Tetragonal Si5C4Ge from first principles

The starting structure is that of SiC (F-43m), with 1/5 of the C replaced by Ge in one ordered arrangement.

Method
The geometry is from PBE (our DFT code, 420 eV cutoff) under symmetry constraints. Single-point runs followed with the hybrid HSE06@PBE (GPAW). Values from the machine-learned potential PET-OMAD-S+D3(BJ) follow a separate relaxation.

Computing times, on virtual CPUs of a shared Intel Xeon (Granite Rapids) server
Method | k-points | One run
PBE (our DFT code) | 7×7×7 | not given
rSCAN (GPAW) | 7×7×7 | 5.6 min on 2 CPUs
HSE06@PBE (GPAW) | 4×4×4 | 2.6 min on 2 CPUs
PET-OMAD-S+D3(BJ) | n/a | under 1 s on 1 CPU
One run is the wall time to compute the 10-atom cell from scratch, at fixed geometry with those k-points, plus any analysis of its bands, orbitals and charges, which differs between methods.

The HSE06@PBE k-mesh misses a band edge, which was reached by a step of 0.10 eV along the PBE bands. The formation energy's elemental references include diamond-cubic C. The hardness isn't simulated, but is estimated as 0.151 times the shear modulus, by Teter's empirical rule. In tests on known covalent crystals, that was typically within 20% of the measured hardness, and at times 50% off. It leaves out the hardening of real samples by alloying, dopants and other defects.

Properties
Property | PBE | HSE06@PBE | PET-OMAD-S+D3(BJ)
Band gap (eV) | 0.89 | 1.63 | n/a
Formation energy (eV/atom) | 0.030 | n/a | −0.038
Volume per atom (Å³) | 12.23 | n/a | 11.75
Bulk modulus (GPa) | 167 | n/a | 182
Vickers hardness estimate (GPa) | 21.0 | n/a | 15.5

In PBE the gap is indirect; the valence edge is mainly C p and Si p; the conduction edge is mainly Si p and C s. The tight-binding model GFN1-xTB has no result, as it failed a test of convergence.

Stability
At 0 K, PBE finds no imaginary vibration at the zone centre. In PBE it is unstable against its elements.

Structure
The crystal is tetragonal, I-4 (No. 82), with a = 7.272 Å, c = 4.625 Å. Its sites are C 8g (0.690, 0.098, 0.002); Si 2c (0, 1/2, 1/4), 8g (0.225, 0.114, 0.210); Ge 2b (0, 0, 1/2).